Relaxed structures: TlGeI3

In TlGeI3, every Ge atom was replaced by Cd or Pb. Each began in the structure of TlGeI3, and the atoms and the lattice relaxed within its symmetry.

TlGeI3 (Cmcm), relaxed in LDA (our DFT code):
{"group": "Cmcm", "cell": {"a": 4.272, "b": 14.093, "c": 11.075}, "sites": [["Ge", "4a", 0, 0, 0], ["I", "4c", 0, 0.0653, 0.25], ["I", "8f", 0, 0.3606, 0.0496], ["Tl", "4c", 0, 0.2522, 0.75]]}

TlGeI3 (Cmcm), relaxed in WC (SIESTA):
{"group": "Cmcm", "cell": {"a": 4.357, "b": 14.417, "c": 11.328}, "sites": [["Ge", "4a", 0, 0, 0], ["I", "4c", 0, 0.0638, 0.25], ["I", "8f", 0, 0.3608, 0.0474], ["Tl", "4c", 0, 0.2544, 0.75]]}

TlCdI3 (Cmcm), relaxed in PBE (VASP):
{"group": "Cmcm", "cell": {"a": 4.441, "b": 15.144, "c": 11.566}, "sites": [["Cd", "4a", 0, 0, 0], ["I", "4c", 0, 0.0655, 0.25], ["I", "8f", 0, 0.3677, 0.047], ["Tl", "4c", 0, 0.2623, 0.75]]}

TlCdI3 (Cmcm), relaxed in LDA (our DFT code):
{"group": "Cmcm", "cell": {"a": 4.28, "b": 14.109, "c": 11.059}, "sites": [["Cd", "4a", 0, 0, 0], ["I", "4c", 0, 0.067, 0.25], ["I", "8f", 0, 0.3619, 0.0478], ["Tl", "4c", 0, 0.2529, 0.75]]}

TlCdI3 (Cmcm), relaxed in WC (SIESTA):
{"group": "Cmcm", "cell": {"a": 4.36, "b": 14.418, "c": 11.331}, "sites": [["Cd", "4a", 0, 0, 0], ["I", "4c", 0, 0.0658, 0.25], ["I", "8f", 0, 0.3621, 0.046], ["Tl", "4c", 0, 0.2554, 0.75]]}

TlPbI3 (Cmcm), relaxed in r2SCAN (our DFT code):
{"group": "Cmcm", "cell": {"a": 4.661, "b": 15.23, "c": 11.902}, "sites": [["I", "4c", 0, 0.0813, 0.25], ["I", "8f", 0, 0.3584, 0.058], ["Pb", "4a", 0, 0, 0], ["Tl", "4c", 0, 0.2494, 0.75]]}

TlPbI3 (Cmcm), relaxed in LDA (our DFT code):
{"group": "Cmcm", "cell": {"a": 4.505, "b": 14.567, "c": 11.481}, "sites": [["I", "4c", 0, 0.0857, 0.25], ["I", "8f", 0, 0.3534, 0.0579], ["Pb", "4a", 0, 0, 0], ["Tl", "4c", 0, 0.2447, 0.75]]}

TlPbI3 (Cmcm), relaxed in WC (SIESTA):
{"group": "Cmcm", "cell": {"a": 4.595, "b": 14.887, "c": 11.72}, "sites": [["I", "4c", 0, 0.0843, 0.25], ["I", "8f", 0, 0.3539, 0.0543], ["Pb", "4a", 0, 0, 0], ["Tl", "4c", 0, 0.2467, 0.75]]}

TlCdI3 (Cmcm), held on the lattice of TlGeI3, relaxed in r2SCAN (our DFT code):
{"group": "Cmcm", "cell": {"a": 4.403, "b": 14.812, "c": 11.425}, "sites": [["Cd", "4a", 0, 0, 0], ["I", "4c", 0, 0.0647, 0.25], ["I", "8f", 0, 0.3659, 0.0477], ["Tl", "4c", 0, 0.2578, 0.75]]}

TlCdI3 (Cmcm), held on the lattice of TlGeI3, relaxed in PBE (VASP):
{"group": "Cmcm", "cell": {"a": 4.435, "b": 15.023, "c": 11.498}, "sites": [["Cd", "4a", 0, 0, 0], ["I", "4c", 0, 0.0659, 0.25], ["I", "8f", 0, 0.3667, 0.0472], ["Tl", "4c", 0, 0.26, 0.75]]}

TlCdI3 (Cmcm), held on the lattice of TlGeI3, relaxed in LDA (our DFT code):
{"group": "Cmcm", "cell": {"a": 4.271, "b": 14.1, "c": 11.072}, "sites": [["Cd", "4a", 0, 0, 0], ["I", "4c", 0, 0.0668, 0.25], ["I", "8f", 0, 0.3617, 0.0477], ["Tl", "4c", 0, 0.253, 0.75]]}

TlCdI3 (Cmcm), held on the lattice of TlGeI3, relaxed in WC (SIESTA):
{"group": "Cmcm", "cell": {"a": 4.357, "b": 14.411, "c": 11.333}, "sites": [["Cd", "4a", 0, 0, 0], ["I", "4c", 0, 0.0657, 0.25], ["I", "8f", 0, 0.362, 0.0458], ["Tl", "4c", 0, 0.2553, 0.75]]}
